Relaxed structures: TiAgIn

Films of TiAgIn with (100) faces were cut to different thicknesses. Each has the bulk's composition, and bare surfaces. Indices refer to the conventional cell of the ordered crystal (C2/m). On the hexagonal axes of the simpler crystal in which Ti and In aren't told apart, (100) is of the type {0001}. The in-plane lattice was held at the bulk's, and all atoms relaxed.

TiAgIn (C2/m), spin-polarized, relaxed in PBEsol:
{"group": "C2/m", "cell": {"a": 15.165, "b": 2.968, "c": 5.101, "beta": 109.65}, "sites": [["Ag", "4i", 0.2479, 0.5, 0.7624], ["In", "4i", 0.0896, 0.5, 0.2625], ["Ti", "4i", 0.0799, 0, 0.7461]]}

The (100) surface of TiAgIn (C2/m), 7.1 Å film, spin-polarized, relaxed in r2SCAN:
6
Lattice="2.9788 0 0 0 5.2174 0 0 0 17.8593" pbc="T T F"
In 1.489 1.021 6.358
Ti 0 3.617 6.646
Ag 1.489 2.623 8.92
Ag 0 5.206 8.939
Ti 1.489 4.212 11.214
In 0 1.59 11.501

The (100) surface of TiAgIn (C2/m), 7.1 Å film, spin-polarized, relaxed in PBEsol:
6
Lattice="2.9685 0 0 0 5.1008 0 0 0 17.8593" pbc="T T F"
In 1.484 0.933 6.339
Ti 0 3.458 6.715
Ag 0 0.006 8.923
Ag 1.484 2.547 8.937
Ti 1.484 4.196 11.144
In 0 1.62 11.52

The (100) surface of TiAgIn (C2/m), 14.3 Å film, spin-polarized, relaxed in r2SCAN:
12
Lattice="2.9788 0 0 0 5.2174 0 0 0 24.9991" pbc="T T F"
In 1.489 1.159 6.334
Ti 0 3.75 6.584
Ag 0 0.085 8.902
Ag 1.489 2.795 8.86
In 0 1.794 11.228
Ti 1.489 4.458 11.321
Ti 1.489 0.765 13.678
In 0 3.428 13.771
Ag 1.489 2.428 16.139
Ag 0 5.138 16.097
Ti 0 1.473 18.415
In 1.489 4.063 18.665

The (100) surface of TiAgIn (C2/m), 14.3 Å film, spin-polarized, relaxed in PBEsol:
12
Lattice="2.9685 0 0 0 5.1008 0 0 0 24.9991" pbc="T T F"
In 1.484 0.98 6.361
Ti 0 3.506 6.681
Ag 0 0.024 8.927
Ag 1.484 2.652 8.913
In 0 1.688 11.25
Ti 1.484 4.285 11.323
Ti 1.484 0.821 13.676
In 0 3.418 13.749
Ag 1.484 2.454 16.086
Ag 0 5.082 16.072
Ti 0 1.6 18.318
In 1.484 4.126 18.638

The (100) surface of TiAgIn (C2/m), 21.4 Å film, spin-polarized, relaxed in r2SCAN:
18
Lattice="2.9788 0 0 0 5.2174 0 0 0 32.1389" pbc="T T F"
In 1.489 1.272 6.29
Ti 0 3.863 6.541
Ag 1.489 2.901 8.813
Ag 0 0.192 8.86
In 0 1.908 11.182
Ti 1.489 4.567 11.284
Ti 1.489 0.869 13.618
In 0 3.538 13.74
Ag 0 0.086 16.046
Ag 1.489 2.531 16.093
In 1.489 4.296 18.399
Ti 0 1.748 18.521
Ti 0 3.267 20.855
In 1.489 0.709 20.957
Ag 1.489 2.425 23.279
Ag 0 4.933 23.326
Ti 1.489 3.971 25.598
In 0 1.345 25.849

The (100) surface of TiAgIn (C2/m), 21.4 Å film, spin-polarized, relaxed in PBEsol:
18
Lattice="2.9685 0 0 0 5.1008 0 0 0 32.1389" pbc="T T F"
In 1.484 0.977 6.36
Ti 0 3.503 6.678
Ag 0 0.017 8.927
Ag 1.484 2.648 8.909
In 0 1.686 11.241
Ti 1.484 4.274 11.334
Ti 1.484 0.84 13.649
In 0 3.432 13.771
Ag 0 0.076 16.043
Ag 1.484 2.482 16.096
In 1.484 4.227 18.368
Ti 0 1.718 18.49
Ti 0 3.385 20.805
In 1.484 0.873 20.897
Ag 1.484 2.541 23.211
Ag 0 5.011 23.23
Ti 1.484 4.156 25.461
In 0 1.581 25.779
